Relaxed structures: LaGe5

Biaxial strain was applied to LaGe5 in the (100) plane. Positive strain is tensile. The atoms and the rest of the lattice relaxed, so that the only stress is the imposed one.

LaGe5 (Immm), relaxed in vdW-DF3-opt1 (Quantum ESPRESSO):
{"group": "Immm", "cell": {"a": 3.965, "b": 6.275, "c": 9.919}, "sites": [["Ge", "2d", 0, 0.5, 0], ["Ge", "8l", 0, 0.2001, 0.3281], ["La", "2a", 0, 0, 0]]}

LaGe5 (Immm), relaxed in r2SCAN+SOC (our DFT code):
{"group": "Immm", "cell": {"a": 3.981, "b": 6.33, "c": 10.081}, "sites": [["Ge", "2d", 0, 0.5, 0], ["Ge", "8l", 0, 0.1979, 0.3266], ["La", "2a", 0, 0, 0]]}

LaGe5 (Immm), relaxed in LDA (CP2K):
{"group": "Immm", "cell": {"a": 3.95, "b": 6.235, "c": 9.838}, "sites": [["Ge", "2d", 0, 0.5, 0], ["Ge", "8l", 0, 0.2004, 0.3279], ["La", "2a", 0, 0, 0]]}

LaGe5 (Immm), +0.75% biaxial strain in the (100) plane, relaxed in r2SCAN (our DFT code):
{"group": "Immm", "cell": {"a": 3.962, "b": 6.38, "c": 10.153}, "sites": [["Ge", "2d", 0, 0.5, 0], ["Ge", "8l", 0, 0.1971, 0.3267], ["La", "2a", 0, 0, 0]]}

LaGe5 (Immm), +0.75% biaxial strain in the (100) plane, relaxed in PBEsol (our DFT code):
{"group": "Immm", "cell": {"a": 3.957, "b": 6.325, "c": 9.908}, "sites": [["Ge", "2d", 0, 0.5, 0], ["Ge", "8l", 0, 0.2006, 0.3298], ["La", "2a", 0, 0, 0]]}

LaGe5 (Immm), +1.5% biaxial strain in the (100) plane, relaxed in r2SCAN (our DFT code):
{"group": "Immm", "cell": {"a": 3.943, "b": 6.427, "c": 10.228}, "sites": [["Ge", "2d", 0, 0.5, 0], ["Ge", "8l", 0, 0.1963, 0.3266], ["La", "2a", 0, 0, 0]]}

LaGe5 (Immm), +1.5% biaxial strain in the (100) plane, relaxed in PBEsol (our DFT code):
{"group": "Immm", "cell": {"a": 3.935, "b": 6.372, "c": 9.982}, "sites": [["Ge", "2d", 0, 0.5, 0], ["Ge", "8l", 0, 0.1998, 0.3298], ["La", "2a", 0, 0, 0]]}

LaGe5 (Immm), +2.25% biaxial strain in the (100) plane, relaxed in r2SCAN (our DFT code):
{"group": "Immm", "cell": {"a": 3.923, "b": 6.475, "c": 10.304}, "sites": [["Ge", "2d", 0, 0.5, 0], ["Ge", "8l", 0, 0.1954, 0.3265], ["La", "2a", 0, 0, 0]]}

LaGe5 (Immm), +2.25% biaxial strain in the (100) plane, relaxed in PBEsol (our DFT code):
{"group": "Immm", "cell": {"a": 3.913, "b": 6.419, "c": 10.056}, "sites": [["Ge", "2d", 0, 0.5, 0], ["Ge", "8l", 0, 0.1989, 0.3299], ["La", "2a", 0, 0, 0]]}

LaGe5 (Immm), +2.25% biaxial strain in the (100) plane, relaxed in vdW-DF3-opt1 (Quantum ESPRESSO):
{"group": "Immm", "cell": {"a": 3.902, "b": 6.416, "c": 10.142}, "sites": [["Ge", "2d", 0, 0.5, 0], ["Ge", "8l", 0, 0.1977, 0.3282], ["La", "2a", 0, 0, 0]]}

LaGe5 (Immm), +2.25% biaxial strain in the (100) plane, relaxed in r2SCAN+SOC (our DFT code):
{"group": "Immm", "cell": {"a": 3.922, "b": 6.473, "c": 10.308}, "sites": [["Ge", "2d", 0, 0.5, 0], ["Ge", "8l", 0, 0.1954, 0.3266], ["La", "2a", 0, 0, 0]]}

LaGe5 (Immm), +2.25% biaxial strain in the (100) plane, relaxed in HSE06 (our DFT code):
{"group": "Immm", "cell": {"a": 3.94, "b": 6.454, "c": 10.194}, "sites": [["Ge", "2d", 0, 0.5, 0], ["Ge", "8l", 0, 0.1974, 0.3275], ["La", "2a", 0, 0, 0]]}

LaGe5 (Immm), +2.25% biaxial strain in the (100) plane, relaxed in LDA (CP2K):
{"group": "Immm", "cell": {"a": 3.886, "b": 6.375, "c": 10.059}, "sites": [["Ge", "2d", 0, 0.5, 0], ["Ge", "8l", 0, 0.198, 0.328], ["La", "2a", 0, 0, 0]]}

LaGe5 (Immm), +2.25% biaxial strain in the (100) plane, other dimensions held, relaxed in r2SCAN (our DFT code):
{"group": "Immm", "cell": {"a": 3.982, "b": 6.475, "c": 10.304}, "sites": [["Ge", "2d", 0, 0.5, 0], ["Ge", "8l", 0, 0.1957, 0.3262], ["La", "2a", 0, 0, 0]]}

LaGe5 (Immm), +2.25% biaxial strain in the (100) plane, other dimensions held, relaxed in PBEsol (our DFT code):
{"group": "Immm", "cell": {"a": 3.98, "b": 6.419, "c": 10.056}, "sites": [["Ge", "2d", 0, 0.5, 0], ["Ge", "8l", 0, 0.1992, 0.3295], ["La", "2a", 0, 0, 0]]}
